Relaxed structures: CoNiGeSi3

Films of CoNiGeSi3 with (11-20) faces were cut to different thicknesses. Each has the bulk's composition, and bare surfaces. The in-plane lattice was held at the bulk's, and all atoms relaxed.

The (11-20) surface of CoNiGeSi3 (R3m), 3.9 Å film, relaxed in PBE:
12
Lattice="6.7171 -0.0021 0 -2.2189 6.3112 0 0 0 14.9306" pbc="T T F"
Ni 3.408 -0.001 6.439
Ge -1.19 5.567 6.368
Co 5.602 3.119 6.476
Si 5.634 0.821 6.649
Si 3.356 2.394 6.604
Si 1.152 3.871 6.627
Si 2.261 0.715 8.304
Si 4.524 3.976 8.281
Si 2.247 5.55 8.326
Ni 2.299 3.154 8.492
Co 4.493 6.275 8.455
Ge -0.08 2.411 8.563

The (11-20) surface of CoNiGeSi3 (R3m), 5.8 Å film, relaxed in PBE:
18
Lattice="6.7171 -0.0021 0 -2.2189 6.3112 0 0 0 16.8612" pbc="T T F"
Ge -1.171 5.547 6.336
Si 3.394 2.377 6.54
Co 5.588 3.141 6.526
Si 1.156 3.921 6.492
Si 5.57 0.813 6.581
Ni 1.161 6.308 6.583
Si 2.218 0.763 8.431
Ge 0.016 2.382 8.431
Ni 2.305 3.156 8.431
Si 4.531 3.951 8.431
Si 2.294 5.492 8.431
Co 4.474 6.285 8.431
Si 5.57 0.813 10.28
Si 3.394 2.377 10.321
Co 5.588 3.141 10.335
Ni 1.161 6.308 10.278
Si 1.156 3.921 10.369
Ge -1.171 5.547 10.525

The (11-20) surface of CoNiGeSi3 (R3m), 7.7 Å film, relaxed in PBE:
24
Lattice="6.7171 -0.0021 0 -2.2189 6.3112 0 0 0 18.7918" pbc="T T F"
Ge -1.228 5.569 6.295
Si 5.604 0.799 6.542
Si 3.324 2.427 6.544
Co 5.568 3.143 6.485
Si 1.222 3.881 6.527
Ni 1.172 6.307 6.482
Si 2.237 0.764 8.329
Ge -0.007 2.38 8.401
Si 4.52 3.943 8.384
Si 2.301 5.506 8.363
Co 4.478 6.294 8.447
Ni 2.295 3.151 8.565
Ni 1.186 6.306 10.227
Co 5.588 3.139 10.345
Si 5.629 0.787 10.408
Si 3.411 2.35 10.429
Ge -1.116 5.536 10.391
Si 1.127 3.92 10.463
Si 4.495 3.955 12.25
Si 2.214 5.582 12.248
Si 2.332 0.726 12.265
Ni 2.282 3.151 12.31
Co 4.459 6.299 12.307
Ge -0.118 2.413 12.496
